Relaxed structures: Co4Ni3Cu

Hydrostatic pressure was applied to Co4Ni3Cu. The atoms and the lattice relaxed at each pressure.

Co4Ni3Cu (Pmmm), at 2 GPa, spin-polarized, relaxed in LDA (VASP):
{"group": "Pmmm", "cell": {"a": 3.391, "b": 3.502, "c": 6.786}, "sites": [["Co", "1e", 0, 0.5, 0], ["Co", "1g", 0, 0.5, 0.5], ["Co", "2t", 0.5, 0.5, 0.2524], ["Cu", "1b", 0.5, 0, 0], ["Ni", "1d", 0.5, 0, 0.5], ["Ni", "2q", 0, 0, 0.2544]]}

Co4Ni3Cu (Pmmm), at 4 GPa, spin-polarized, relaxed in LDA (VASP):
{"group": "Pmmm", "cell": {"a": 3.383, "b": 3.492, "c": 6.769}, "sites": [["Co", "1e", 0, 0.5, 0], ["Co", "1g", 0, 0.5, 0.5], ["Co", "2t", 0.5, 0.5, 0.2524], ["Cu", "1b", 0.5, 0, 0], ["Ni", "1d", 0.5, 0, 0.5], ["Ni", "2q", 0, 0, 0.2543]]}

Co4Ni3Cu (Pmmm), at 6 GPa, spin-polarized, relaxed in LDA (VASP):
{"group": "Pmmm", "cell": {"a": 3.375, "b": 3.484, "c": 6.753}, "sites": [["Co", "1e", 0, 0.5, 0], ["Co", "1g", 0, 0.5, 0.5], ["Co", "2t", 0.5, 0.5, 0.2523], ["Cu", "1b", 0.5, 0, 0], ["Ni", "1d", 0.5, 0, 0.5], ["Ni", "2q", 0, 0, 0.2542]]}
